SnGeS2Te2 (Pm)

The starting structure is that of SnSSe (P3m1), with Se replaced by Te and half of the Sn replaced by Ge in one ordered arrangement.

How was it computed?
The geometry is from PBE+D3(BJ) (GPAW, 550 eV cutoff) under symmetry constraints.

Computing times, on virtual CPUs of a shared server
Method | k-points | One run
PBE+D3(BJ) (GPAW) | 6×10×6 | 3 min on 2 CPUs
One run is the wall time to compute the 6-atom cell from scratch, at fixed geometry with those k-points, plus any analysis of its bands, orbitals and charges, which differs between methods.

A machine-learned potential finds that this structure, once disturbed, distorts and gains at least 24 meV per atom. The density of states is a broadened average over interpolated bands, and can be 20% or more from the value at the Fermi level itself. The formation energy's elemental references include the S8 molecule. A review of the runs doubts the volume per atom, density of states and formation energy from PBE+D3 (CP2K), as this method may have relaxed the cell to another structure than the given one.

Where are the atoms?
The crystal is monoclinic (Pm). Its primitive cell in fractional coordinates:
a, b, c = 6.698, 3.825, 5.91 Å; α, β, γ = 90°, 82.86°, 90°
S 0.7461 0 0.8464
S 0.7415 0.5 0.3497
Ge 0.9354 0.5 0.664
Sn 0.9706 0 0.1667
Te 0.3075 0.5 0.939
Te 0.2988 0 0.5341

What does the calculation predict?
Property | PBE+D3(BJ)
Formation energy (eV/atom) | −0.181
Volume per atom (Å³) | 25.04
Density of states at E_F (states/eV per atom) | 0.37

It has no band gap in PBE+D3(BJ), and the states at the Fermi level are mainly Te p and S p. Local-orbital PBE+D3 in the program CP2K disagrees on the volume per atom, giving 27.94 Å³. r2SCAN+D3(BJ) in the program VASP has no result, as its relaxation didn't settle in 14 steps.